Relaxed structures: Ga4Al2P5Sb

Biaxial strain was applied to Ga4Al2P5Sb in the (010) plane. Positive strain is tensile. Indices refer to the conventional cell of the ordered crystal (Cm). The atoms and the rest of the lattice relaxed, so that the only stress is the imposed one.

Ga4Al2P5Sb (Cm), -1.6% biaxial strain in the (010) plane, relaxed in PBEsol (VASP):
{"group": "Cm", "cell": {"a": 20.108, "b": 3.97, "c": 6.699, "beta": 109.41}, "sites": [["Al", "2a", 0.0043, 0.5, 0.5296], ["Al", "2a", 0.3325, 0.5, 0.5028], ["Ga", "2a", 0.006, 0, 0.985], ["Ga", "2a", 0.1643, 0, 0.4962], ["Ga", "2a", 0.1683, 0.5, 0.006], ["Ga", "2a", 0.3231, 0, 0.988], ["P", "2a", 0.128, 0, 0.1223], ["P", "2a", 0.128, 0.5, 0.6317], ["P", "2a", 0.2888, 0, 0.6163], ["P", "2a", 0.2905, 0.5, 0.1263], ["P", "2a", 0.4581, 0.5, 0.6208], ["Sb", "2a", 0.4581, 0, 0.125]]}

Ga4Al2P5Sb (Cm), -0.8% biaxial strain in the (010) plane, relaxed in PBEsol (VASP):
{"group": "Cm", "cell": {"a": 20.272, "b": 3.95, "c": 6.754, "beta": 109.41}, "sites": [["Al", "2a", 0.0044, 0.5, 0.5285], ["Al", "2a", 0.3326, 0.5, 0.5021], ["Ga", "2a", 0.0062, 0, 0.9847], ["Ga", "2a", 0.1646, 0, 0.4961], ["Ga", "2a", 0.1684, 0.5, 0.0054], ["Ga", "2a", 0.3234, 0, 0.9875], ["P", "2a", 0.1277, 0, 0.1229], ["P", "2a", 0.1278, 0.5, 0.6321], ["P", "2a", 0.2887, 0, 0.617], ["P", "2a", 0.2902, 0.5, 0.1264], ["P", "2a", 0.4581, 0.5, 0.622], ["Sb", "2a", 0.4579, 0, 0.1253]]}

Ga4Al2P5Sb (Cm), +0.8% biaxial strain in the (010) plane, relaxed in PBEsol (VASP):
{"group": "Cm", "cell": {"a": 20.599, "b": 3.913, "c": 6.863, "beta": 109.41}, "sites": [["Al", "2a", 0.0046, 0.5, 0.5267], ["Al", "2a", 0.3329, 0.5, 0.5009], ["Ga", "2a", 0.0064, 0, 0.9841], ["Ga", "2a", 0.165, 0, 0.4959], ["Ga", "2a", 0.1686, 0.5, 0.0044], ["Ga", "2a", 0.3239, 0, 0.9869], ["P", "2a", 0.1273, 0, 0.1239], ["P", "2a", 0.1274, 0.5, 0.6327], ["P", "2a", 0.2885, 0, 0.618], ["P", "2a", 0.2897, 0.5, 0.1265], ["P", "2a", 0.458, 0.5, 0.624], ["Sb", "2a", 0.4576, 0, 0.126]]}

Ga4Al2P5Sb (Cm), +1.6% biaxial strain in the (010) plane, relaxed in PBEsol (VASP):
{"group": "Cm", "cell": {"a": 20.762, "b": 3.897, "c": 6.917, "beta": 109.41}, "sites": [["Al", "2a", 0.0047, 0.5, 0.5259], ["Al", "2a", 0.333, 0.5, 0.5004], ["Ga", "2a", 0.0065, 0, 0.9839], ["Ga", "2a", 0.1653, 0, 0.4959], ["Ga", "2a", 0.1686, 0.5, 0.004], ["Ga", "2a", 0.3241, 0, 0.9867], ["P", "2a", 0.1271, 0, 0.1242], ["P", "2a", 0.1273, 0.5, 0.633], ["P", "2a", 0.2885, 0, 0.6185], ["P", "2a", 0.2894, 0.5, 0.1265], ["P", "2a", 0.458, 0.5, 0.6249], ["Sb", "2a", 0.4575, 0, 0.1263]]}

Ga4Al2P5Sb (Cm), +1.6% biaxial strain in the (010) plane, other dimensions held, relaxed in PBEsol (VASP):
{"group": "Cm", "cell": {"a": 20.762, "b": 3.931, "c": 6.917, "beta": 109.41}, "sites": [["Al", "2a", 0.0046, 0.5, 0.5262], ["Al", "2a", 0.3329, 0.5, 0.5007], ["Ga", "2a", 0.0064, 0, 0.9842], ["Ga", "2a", 0.1652, 0, 0.4961], ["Ga", "2a", 0.1685, 0.5, 0.0042], ["Ga", "2a", 0.324, 0, 0.9871], ["P", "2a", 0.1272, 0, 0.1238], ["P", "2a", 0.1273, 0.5, 0.6326], ["P", "2a", 0.2886, 0, 0.6184], ["P", "2a", 0.2895, 0.5, 0.1263], ["P", "2a", 0.4582, 0.5, 0.6245], ["Sb", "2a", 0.4576, 0, 0.1259]]}
